Relaxed structures: CeO2

In CeO2, one O atom in 32 was replaced by H or C. All runs used one cell of 48 atoms, in which the atoms and the lattice relaxed.

H substituting for O in CeO2 (Fm-3m), 1 in 32, spin-polarized, relaxed in PBEsol:
{"group": "I-43m", "cell": {"a": 10.809}, "sites": [["Ce", "8c", 0.1292, 0.1292, 0.8708], ["Ce", "24g", 0.1244, 0.1244, 0.3747], ["H", "2a", 0, 0, 0], ["O", "6b", 0, 0, 0.5], ["O", "8c", 0.2482, 0.2482, 0.2482], ["O", "12d", 0, 0.25, 0.5], ["O", "12e", 0, 0, 0.2412], ["O", "24g", 0.0021, 0.251, 0.749]]}

H substituting for O in CeO2 (Fm-3m), 1 in 32, spin-polarized, relaxed in r2SCAN:
{"group": "I-43m", "cell": {"a": 10.888}, "sites": [["Ce", "8c", 0.1292, 0.1292, 0.8708], ["Ce", "24g", 0.1245, 0.1245, 0.3748], ["H", "2a", 0, 0, 0], ["O", "6b", 0, 0, 0.5], ["O", "8c", 0.2483, 0.2483, 0.2483], ["O", "12d", 0, 0.25, 0.5], ["O", "12e", 0, 0, 0.2412], ["O", "24g", 0.0023, 0.251, 0.749]]}

C substituting for O in CeO2 (Fm-3m), 1 in 32, spin-polarized, relaxed in PBEsol:
{"group": "I-43m", "cell": {"a": 10.821}, "sites": [["C", "2a", 0, 0, 0], ["Ce", "8c", 0.1295, 0.1295, 0.8705], ["Ce", "24g", 0.1242, 0.1242, 0.375], ["O", "6b", 0, 0, 0.5], ["O", "8c", 0.2485, 0.2485, 0.2485], ["O", "12d", 0, 0.25, 0.5], ["O", "12e", 0, 0, 0.2494], ["O", "24g", 0.0009, 0.2515, 0.7485]]}

C substituting for O in CeO2 (Fm-3m), 1 in 32, spin-polarized, relaxed in r2SCAN:
{"group": "I-43m", "cell": {"a": 10.906}, "sites": [["C", "2a", 0, 0, 0], ["Ce", "8c", 0.1304, 0.1304, 0.8696], ["Ce", "24g", 0.124, 0.124, 0.375], ["O", "6b", 0, 0, 0.5], ["O", "8c", 0.2481, 0.2481, 0.2481], ["O", "12d", 0, 0.25, 0.5], ["O", "12e", 0, 0, 0.25], ["O", "24g", 0.0015, 0.2516, 0.7484]]}
